Relaxed structures: Ca2LaBiO6

Films of Ca2LaBiO6 with (11-20) faces were cut to different thicknesses. Each has the bulk's composition, and bare surfaces. Indices refer to the conventional cell of the ordered crystal (R-3). The in-plane lattice was held at the bulk's, and all atoms relaxed.

Ca2LaBiO6 (R-3), relaxed in r2SCAN+D3(BJ)-ATM:
{"group": "R-3", "cell": {"a": 5.999, "c": 14.704}, "sites": [["Bi", "3b", 0, 0, 0.5], ["Ca", "6c", 0, 0, 0.2832], ["La", "3a", 0, 0, 0], ["O", "18f", 0.0222, 0.7327, 0.5873]]}

The (11-20) surface of Ca2LaBiO6 (R-3), 6.0 Å film, relaxed in HSE06:
20
Lattice="8.4857 0.0119 0 -0.0318 6.0085 0 0 0 18.6307" pbc="T T F"
O 0.67 4.705 6.805
O 6.507 3.385 7.119
O 4.222 0.621 7.313
Ca 6.317 5.636 7.737
La 4.358 2.698 7.79
Ca 1.964 0.249 7.907
Bi 8.445 3.209 7.891
O 8.063 1.237 8.416
O 1.984 2.675 8.376
O 4.838 4.588 9.239
O 7.843 4.442 9.392
O 4.65 1.785 10.215
O 2.243 0.336 10.254
Ca 2.263 2.762 10.724
Bi 4.236 5.821 10.739
La 8.355 0.325 10.841
Ca 6.364 3.394 10.894
O 0.005 2.389 11.318
O 6.173 5.645 11.512
O 3.526 4.314 11.826

The (11-20) surface of Ca2LaBiO6 (R-3), 6.0 Å film, relaxed in PBEsol:
20
Lattice="8.4807 0 0 -0.0402 6.0108 0 0 0 18.6307" pbc="T T F"
O 0.654 4.729 6.814
O 6.484 3.354 7.124
O 4.215 0.578 7.371
Ca 6.31 5.603 7.738
La 4.363 2.667 7.83
Ca 1.963 0.237 7.918
Bi 8.439 3.19 7.906
O 8.066 1.175 8.426
O 2.004 2.66 8.377
O 4.855 4.554 9.231
O 7.806 4.463 9.399
O 4.635 1.83 10.205
O 2.216 0.345 10.253
Ca 2.257 2.768 10.713
Bi 4.222 5.827 10.725
La 8.338 0.338 10.801
Ca 6.35 3.413 10.892
O 0.006 2.427 11.26
O 6.177 5.662 11.507
O 3.526 4.287 11.817

The (11-20) surface of Ca2LaBiO6 (R-3), 6.0 Å film, relaxed in r2SCAN:
20
Lattice="8.5093 0.0187 0 -0.0271 6.0219 0 0 0 18.6307" pbc="T T F"
O 0.656 4.742 6.815
O 6.526 3.388 7.107
O 4.23 0.612 7.328
Ca 6.354 5.651 7.74
La 4.373 2.708 7.775
Ca 1.965 0.252 7.915
Bi 8.47 3.219 7.896
O 8.09 1.223 8.433
O 1.999 2.68 8.377
O 4.875 4.591 9.232
O 7.848 4.47 9.399
O 4.66 1.816 10.198
O 2.242 0.341 10.254
Ca 2.276 2.768 10.716
Bi 4.253 5.841 10.734
La 8.378 0.331 10.855
Ca 6.369 3.41 10.891
O 0.011 2.408 11.302
O 6.198 5.673 11.524
O 3.558 4.3 11.816

The (11-20) surface of Ca2LaBiO6 (R-3), 6.0 Å film, relaxed in r2SCAN+D3(BJ)-ATM:
20
Lattice="8.4862 0.0256 0 -0.0221 6.0021 0 0 0 18.6307" pbc="T T F"
O 0.657 4.729 6.811
O 6.509 3.381 7.101
O 4.218 0.61 7.326
Ca 6.343 5.643 7.742
La 4.359 2.708 7.768
Ca 1.959 0.249 7.918
Bi 8.449 3.215 7.895
O 8.069 1.225 8.439
O 1.997 2.676 8.378
O 4.866 4.577 9.234
O 7.83 4.464 9.397
O 4.649 1.815 10.191
O 2.235 0.338 10.252
Ca 2.273 2.765 10.713
Bi 4.247 5.826 10.735
La 8.359 0.331 10.863
Ca 6.354 3.398 10.889
O 0.014 2.404 11.304
O 6.187 5.66 11.529
O 3.553 4.287 11.82

The (11-20) surface of Ca2LaBiO6 (R-3), 9.0 Å film, relaxed in HSE06:
30
Lattice="8.4857 0.0119 0 -0.0318 6.0085 0 0 0 21.622" pbc="T T F"
O 0.566 4.693 7.043
O 4.246 0.666 7.058
O 6.515 3.389 7.247
La 4.319 2.733 7.671
Ca 6.236 5.717 7.706
Ca 2.066 0.201 7.828
Bi 8.417 3.099 8.037
O 1.962 2.54 8.348
O 8.027 1.123 8.512
O 4.877 4.766 9.292
O 4.619 1.84 9.804
O 7.926 3.984 9.792
O 2.26 0.027 10.085
Ca 2.481 2.642 10.723
La 0 0 10.811
Bi 4.243 0.006 10.811
Ca 5.973 3.378 10.899
O 6.194 5.993 11.537
O 0.528 2.036 11.83
O 3.835 4.18 11.818
O 3.577 1.255 12.33
O 0.427 4.897 13.11
O 6.492 3.481 13.274
Bi 0.037 2.921 13.585
Ca 6.387 5.819 13.794
Ca 2.218 0.303 13.916
La 4.135 3.287 13.951
O 1.939 2.631 14.375
O 7.888 1.327 14.579
O 4.207 5.354 14.564

The (11-20) surface of Ca2LaBiO6 (R-3), 9.0 Å film, relaxed in PBEsol:
30
Lattice="8.4807 0 0 -0.0402 6.0108 0 0 0 21.622" pbc="T T F"
O 4.252 0.655 7.107
O 0.538 4.739 7.07
O 6.493 3.377 7.248
La 4.319 2.737 7.687
Ca 6.233 5.704 7.729
Ca 2.071 0.208 7.843
Bi 8.41 3.088 8.051
O 1.987 2.543 8.345
O 8.037 1.08 8.535
O 4.869 4.728 9.277
O 4.626 1.858 9.811
O 7.897 3.979 9.821
O 2.242 0.049 10.083
Ca 2.48 2.63 10.713
La 0 0 10.811
Bi 4.24 0 10.811
Ca 5.96 3.381 10.909
O 6.199 5.962 11.539
O 0.544 2.032 11.801
O 3.814 4.153 11.811
O 3.572 1.283 12.345
O 0.404 4.931 13.087
O 6.453 3.468 13.277
Bi 0.03 2.922 13.571
Ca 6.369 5.802 13.779
Ca 2.208 0.307 13.893
La 4.122 3.274 13.935
O 1.948 2.633 14.374
O 4.188 5.356 14.515
O 7.902 1.272 14.552

The (11-20) surface of Ca2LaBiO6 (R-3), 9.0 Å film, relaxed in r2SCAN:
30
Lattice="8.5093 0.0187 0 -0.0271 6.0219 0 0 0 21.622" pbc="T T F"
O 4.259 0.659 7.069
O 0.532 4.741 7.064
O 6.526 3.387 7.229
La 4.329 2.748 7.651
Ca 6.274 5.725 7.713
Ca 2.072 0.205 7.83
Bi 8.437 3.109 8.037
O 1.973 2.547 8.345
O 8.051 1.115 8.528
O 4.909 4.76 9.288
O 4.62 1.858 9.794
O 7.926 3.995 9.802
O 2.234 6.019 10.076
Ca 2.494 2.678 10.718
La 0 0 10.811
Bi 4.255 0.009 10.811
Ca 5.988 3.363 10.904
O 6.248 0.022 11.546
O 0.556 2.046 11.82
O 3.863 4.183 11.828
O 3.573 1.281 12.334
O 0.431 4.925 13.094
O 6.509 3.494 13.277
Bi 0.046 2.932 13.585
Ca 6.411 5.836 13.792
Ca 2.208 0.315 13.909
La 4.153 3.292 13.971
O 1.956 2.654 14.393
O 7.95 1.299 14.558
O 4.223 5.382 14.553

The (11-20) surface of Ca2LaBiO6 (R-3), 9.0 Å film, relaxed in r2SCAN+D3(BJ)-ATM:
30
Lattice="8.4862 0.0256 0 -0.0221 6.0021 0 0 0 21.622" pbc="T T F"
O 4.244 0.654 7.072
O 0.541 4.714 7.06
O 6.509 3.373 7.232
La 4.309 2.747 7.646
Ca 6.259 5.711 7.723
Ca 2.065 0.197 7.841
Bi 8.415 3.1 8.042
O 1.968 2.533 8.361
O 8.031 1.108 8.532
O 4.903 4.739 9.296
O 4.595 1.853 9.784
O 7.903 3.983 9.805
O 2.232 5.961 10.079
Ca 2.49 2.697 10.72
La 0 0 10.811
Bi 4.243 0.013 10.811
Ca 5.974 3.331 10.902
O 6.232 0.067 11.542
O 0.562 2.044 11.817
O 3.869 4.174 11.838
O 3.561 1.289 12.326
O 0.433 4.92 13.09
O 6.497 3.494 13.261
Bi 0.049 2.928 13.58
Ca 6.399 5.83 13.781
Ca 2.205 0.317 13.899
La 4.155 3.281 13.976
O 1.956 2.654 14.39
O 4.221 5.374 14.549
O 7.923 1.313 14.562

The (11-20) surface of Ca2LaBiO6 (R-3), 12.0 Å film, relaxed in HSE06:
40
Lattice="8.4857 0.0119 0 -0.0318 6.0085 0 0 0 24.6132" pbc="T T F"
O 0.686 4.631 7.009
O 4.228 0.719 7.054
O 6.52 3.456 7.318
La 4.292 2.771 7.747
Ca 6.164 5.766 7.666
Ca 2.092 0.205 7.836
Bi 8.446 3.099 8.029
O 8.021 1.107 8.409
O 1.969 2.509 8.42
O 4.839 4.782 9.267
O 4.608 1.824 9.873
O 8.072 3.867 9.865
O 2.262 0.057 10.116
La 8.465 0.048 10.746
Ca 2.399 2.646 10.807
Ca 6.01 3.406 10.849
Bi 4.197 5.983 10.851
O 6.188 5.876 11.515
O 3.84 4.15 11.839
O 0.66 1.842 12.172
O 3.567 1.168 12.442
O 0.355 4.868 12.774
O 6.493 3.154 13.098
Ca 1.828 0.365 13.806
Bi -0.001 3.036 13.762
Ca 6.671 5.625 13.764
La 4.247 2.974 13.868
O 1.965 2.954 14.497
O 8.105 1.198 14.74
O 4.608 5.164 14.749
O 7.841 4.248 15.346
O 2.258 0.501 16.193
O 4.691 1.915 16.205
Bi 4.235 5.932 16.585
Ca 2.135 2.805 16.777
La 8.421 0.251 16.867
Ca 6.517 3.264 16.947
O 6.161 5.575 17.295
O -0.001 2.291 17.559
O 3.509 4.388 17.605

The (11-20) surface of Ca2LaBiO6 (R-3), 12.0 Å film, relaxed in PBEsol:
40
Lattice="8.4807 0 0 -0.0402 6.0108 0 0 0 24.6132" pbc="T T F"
O 0.683 4.659 7.03
O 4.23 0.71 7.099
O 6.494 3.448 7.336
Ca 6.148 5.76 7.69
La 4.285 2.776 7.765
Ca 2.099 0.207 7.856
Bi 8.44 3.087 8.049
O 8.024 1.061 8.427
O 1.989 2.502 8.435
O 4.833 4.751 9.259
O 4.603 1.841 9.88
O 8.063 3.843 9.914
O 2.241 0.065 10.117
La 8.458 0.037 10.733
Ca 2.399 2.631 10.816
Ca 5.998 3.4 10.858
Bi 4.184 5.977 10.86
O 6.198 5.859 11.517
O 3.83 4.122 11.848
O 0.669 1.819 12.157
O 3.551 1.186 12.456
O 0.351 4.894 12.765
O 6.463 3.157 13.096
Ca 1.821 0.374 13.797
Bi -0.004 3.039 13.753
Ca 6.663 5.616 13.756
La 4.243 2.968 13.88
O 1.979 2.94 14.496
O 8.098 1.164 14.734
O 4.598 5.173 14.7
O 7.828 4.265 15.354
O 2.231 0.504 16.179
O 4.677 1.945 16.186
Bi 4.221 5.929 16.564
La 8.416 0.229 16.848
Ca 2.122 2.798 16.757
Ca 6.513 3.256 16.923
O 6.167 5.568 17.277
O -0.009 2.296 17.515
O 3.497 4.357 17.583

The (11-20) surface of Ca2LaBiO6 (R-3), 12.0 Å film, relaxed in r2SCAN:
40
Lattice="8.5093 0.0187 0 -0.0271 6.0219 0 0 0 24.6132" pbc="T T F"
O 0.678 4.665 7.017
O 4.238 0.723 7.055
O 6.531 3.465 7.312
La 4.296 2.797 7.73
Ca 6.189 5.789 7.657
Ca 2.096 0.214 7.833
Bi 8.47 3.108 8.027
O 8.049 1.092 8.401
O 1.98 2.513 8.421
O 4.872 4.791 9.253
O 4.615 1.849 9.863
O 8.105 3.851 9.892
O 2.259 0.048 10.103
La 8.484 0.057 10.732
Ca 2.394 2.672 10.813
Ca 6.025 3.413 10.848
Bi 4.212 6.005 10.846
O 6.216 5.896 11.519
O 3.851 4.16 11.842
O 0.677 1.827 12.174
O 3.564 1.193 12.439
O 0.363 4.882 12.772
O 6.507 3.165 13.094
Ca 1.847 0.348 13.8
Bi 0.002 3.037 13.767
Ca 6.699 5.648 13.766
La 4.266 2.982 13.881
O 1.982 2.972 14.51
O 4.618 5.209 14.721
O 8.136 1.19 14.75
O 7.852 4.27 15.36
O 2.261 0.507 16.192
O 4.701 1.947 16.212
Bi 4.254 5.953 16.586
Ca 2.145 2.806 16.78
La 8.455 0.242 16.883
Ca 6.534 3.272 16.957
O 6.192 5.596 17.301
O 0.003 2.297 17.558
O 3.537 4.377 17.596

The (11-20) surface of Ca2LaBiO6 (R-3), 12.0 Å film, relaxed in r2SCAN+D3(BJ)-ATM:
40
Lattice="8.4862 0.0256 0 -0.0221 6.0021 0 0 0 24.6132" pbc="T T F"
O 0.714 4.617 7.008
O 4.217 0.728 7.062
O 6.515 3.46 7.326
La 4.27 2.803 7.736
Ca 6.166 5.782 7.664
Ca 2.087 0.206 7.844
Bi 8.451 3.096 8.037
O 8.033 1.077 8.392
O 1.975 2.491 8.458
O 4.864 4.779 9.261
O 4.599 1.85 9.863
O 8.094 3.828 9.907
O 2.249 0.007 10.108
La 8.457 0.068 10.728
Ca 2.374 2.702 10.829
Bi 4.202 5.995 10.849
Ca 6.009 3.403 10.854
O 6.203 5.891 11.52
O 3.848 4.159 11.856
O 0.682 1.811 12.179
O 3.55 1.203 12.435
O 0.362 4.857 12.757
O 6.493 3.151 13.093
Ca 1.858 0.312 13.784
Bi 0.008 3.021 13.765
Ca 6.687 5.638 13.76
La 4.261 2.971 13.885
O 1.983 3.007 14.505
O 8.119 1.189 14.75
O 4.602 5.213 14.707
O 7.832 4.263 15.352
O 2.257 0.523 16.155
O 4.686 1.962 16.221
Bi 4.245 5.945 16.577
Ca 2.145 2.808 16.769
La 8.449 0.237 16.877
Ca 6.531 3.26 16.949
O 6.181 5.582 17.287
O 0.016 2.286 17.552
O 3.496 4.398 17.606
